Relaxed structures: Ga4PAs2Sb

In Ga4PAs2Sb, every As atom was replaced by N or Bi. Each began in the structure of Ga4PAs2Sb, and the atoms and the lattice relaxed within its symmetry.

Ga4PAs2Sb (I-42m), relaxed in PBE+D3 (GPAW):
{"group": "I-42m", "cell": {"a": 5.786, "c": 11.526}, "sites": [["As", "4d", 0, 0.5, 0.25], ["Ga", "8i", 0.2327, 0.2327, 0.3733], ["P", "2b", 0, 0, 0.5], ["Sb", "2a", 0, 0, 0]]}

Ga4PAs2Sb (I-42m), relaxed in PBE+D3(BJ) (CP2K):
{"group": "I-42m", "cell": {"a": 5.757, "c": 11.459}, "sites": [["As", "4d", 0, 0.5, 0.25], ["Ga", "8i", 0.2316, 0.2316, 0.3737], ["P", "2b", 0, 0, 0.5], ["Sb", "2a", 0, 0, 0]]}

Ga4PN2Sb (I-42m), relaxed in r2SCAN (VASP):
{"group": "I-42m", "cell": {"a": 5.167, "c": 10.284}, "sites": [["Ga", "8i", 0.2339, 0.2339, 0.3464], ["N", "4d", 0, 0.5, 0.25], ["P", "2b", 0, 0, 0.5], ["Sb", "2a", 0, 0, 0]]}

Ga4PN2Sb (I-42m), relaxed in PBE+D3(BJ) (CP2K):
{"group": "I-42m", "cell": {"a": 5.172, "c": 10.394}, "sites": [["Ga", "8i", 0.2327, 0.2327, 0.3456], ["N", "4d", 0, 0.5, 0.25], ["P", "2b", 0, 0, 0.5], ["Sb", "2a", 0, 0, 0]]}

Ga4PBi2Sb (I-42m), relaxed in PBE+D3 (GPAW):
{"group": "I-42m", "cell": {"a": 6.092, "c": 12.219}, "sites": [["Bi", "4d", 0, 0.5, 0.25], ["Ga", "8i", 0.2308, 0.2308, 0.385], ["P", "2b", 0, 0, 0.5], ["Sb", "2a", 0, 0, 0]]}

Ga4PBi2Sb (I-42m), relaxed in r2SCAN (VASP):
{"group": "I-42m", "cell": {"a": 6.054, "c": 12.155}, "sites": [["Bi", "4d", 0, 0.5, 0.25], ["Ga", "8i", 0.2297, 0.2297, 0.3854], ["P", "2b", 0, 0, 0.5], ["Sb", "2a", 0, 0, 0]]}

Ga4PBi2Sb (I-42m), relaxed in PBE+D3(BJ) (CP2K):
{"group": "I-42m", "cell": {"a": 6.067, "c": 12.177}, "sites": [["Bi", "4d", 0, 0.5, 0.25], ["Ga", "8i", 0.2294, 0.2294, 0.3856], ["P", "2b", 0, 0, 0.5], ["Sb", "2a", 0, 0, 0]]}
